SrCaY4O8 (F-43m)

SrCaY4O8 was built from SrY2O4 (Fd-3m) by replacing 50% of the Sr by Ca in an ordered pattern.

How was it computed?
Structure relaxed by HSE06 in the program VASP. Relaxed separately: r2SCAN (VASP) and the machine-learned potential MACE-MPA-0.

Computing times, on virtual CPUs of a shared Intel Xeon server
Method | k-points | One run
HSE06 (VASP) | 2×2×2 | 5.4 min on 6 CPUs
r2SCAN (VASP) | 5×5×5 | 3.4 min on 2 CPUs
LAK (VASP) | 5×5×5 | 3.2 min on 4 CPUs
OFR2 (VASP) | 5×5×5 | 3.6 min on 1 CPU
DD-r2SCANH (VASP) | 3×3×3 | 6.8 min on 16 CPUs
MACE-MPA-0 | n/a | under 1 s on 1 CPU
One run is the wall time to compute the 14-atom cell from scratch, at fixed geometry with those k-points, plus any analysis of its bands, orbitals and charges, which differs between methods. One run of DD-r2SCANH (VASP) leaves out the run for its permittivity. Semilocal runs correct the energies, forces and stresses of HSE06 (VASP) for a coarse k-mesh, and a single run's time leaves them out.

The HSE06 k-mesh is coarse, which can put its gap about 0.1 eV off.

What does the calculation predict?
Property | Method and value
Band gap (eV) | HSE06 gives 5.56, r2SCAN gives 4.58
Formation energy (eV/atom) | HSE06 gives −3.525, r2SCAN gives −3.670, MACE-MPA-0 gives −3.486
Volume per atom (Å³) | HSE06 gives 16.18, r2SCAN gives 16.30, MACE-MPA-0 gives 16.71
Bulk modulus (GPa) | HSE06 gives 118, r2SCAN gives 118, MACE-MPA-0 gives 107
Harmonic-mean electron mass (m_e) | r2SCAN gives 0.464

In HSE06 the gap is indirect; the valence edge is mainly O p; the conduction edge is mainly Y s and O s.

What is known of its stability?
At 0 K, PBEsol in the program GPAW finds no imaginary vibration at the zone centre.

Where are the atoms?
The crystal is cubic (F-43m). Its primitive cell in POSCAR format:
SrCaY4O8
1.0
0 4.8387 4.8387
4.8387 0 4.8387
4.8387 4.8387 0
O Ca Sr Y
8 1 1 4
Direct
0.8882 0.8882 0.8882
0.3577 0.3577 0.3577
0.9269 0.3577 0.3577
0.3354 0.8882 0.8882
0.8882 0.8882 0.3354
0.3577 0.3577 0.9269
0.3577 0.9269 0.3577
0.8882 0.3354 0.8882
0.75 0.75 0.75
0.5 0.5 0.5
0.1253 0.1253 0.1253
0.6242 0.1253 0.1253
0.1253 0.1253 0.6242
0.1253 0.6242 0.1253